Tetragonal HfZnAl2 from first principles

HfZnAl2 was derived from TaZnAl2 (I4/mmm) by replacing Ta by Hf.

Method
r2SCAN: meta-GGA DFT (our DFT code), gave the structure
PBEsol: plane-wave DFT (our DFT code), relaxed for itself

Computing times, on virtual CPUs of a shared Intel Xeon server
Method | k-points | One run
r2SCAN (our DFT code) | 10×10×10 | 1.9 min on 1 CPU
PBEsol (our DFT code) | 10×10×10 | 50 s on 1 CPU
rSCAN (GPAW) | 10×10×10 | not given
HSE06 (our DFT code) | 8×8×8 | 67 s on 4 CPUs
One run is the wall time to compute the 4-atom cell from scratch, at fixed geometry with those k-points, plus any analysis of its bands, orbitals and charges, which differs between methods.

The plasma energy is the unscreened one, from the bands' slopes on the Fermi surface, which was sampled on a fine grid of its own, and not on the k-mesh. It is not the plasmon's energy, which is shifted by transitions between bands. Among metals that have been measured, Drude fits to optical data mostly come within 10% of such values for simple and noble metals. They are up to about 40% lower for transition metals and their compounds, and lower still for strongly correlated ones. The mean over directions is a root mean square. Spin-orbit coupling can matter with Hf: in tests on metals with 5d elements, it lowered the plasma energy by 5% typically and 17% at most. The product ρλ of resistivity and mean free path follows from the Fermi surface alone, which was sampled on a fine grid of its own, and not on the k-mesh. It assumes one mean free path λ for all electrons, and gives neither ρ nor λ by itself. The smaller it is, the less resistivity a thin film's or wire's surfaces add. As a guide to real films it is rough: among metals that have been measured, fits to resistivity against thickness match it for some, and are larger for most, at times tenfold. The mean over directions is a harmonic one. Spin-orbit coupling can matter with Hf: in tests on W and Pt, it raised ρλ by 10 to 25%.

Structure
{"space_group": "I4/mmm (No. 139)", "abc_angstrom": [3.92, 3.92, 8.901], "angles": [90, 90, 90], "sites": [["Al", "4d", 0, 0.5, 0.25], ["Zn", "2b", 0, 0, 0.5], ["Hf", "2a", 0, 0, 0]]}

Properties
Formation energy (eV/atom): r2SCAN gives −0.253, PBEsol gives −0.238
Volume per atom (Å³): r2SCAN gives 17.10, PBEsol gives 16.91
Drude plasma energy (mean over directions), in eV: r2SCAN gives 5.67, PBEsol gives 5.40
Resistivity times mean free path, ρλ (mean over directions), in 10⁻¹⁶ Ω m²: r2SCAN gives 9.84, PBEsol gives 9.83

It has no band gap in r2SCAN, and the states at the Fermi level are mainly Hf d. It has none in HSE06 either.

Experiment
A sample of this composition has been made, with a cell that fits Pm-3m (Delsante et al., 2024).

Stability
At 0 K, PBEsol finds an imaginary vibration in a supercell of 256 atoms, which may only come from too few k-points, though PBEsol in the program GPAW finds no imaginary vibration at the zone centre.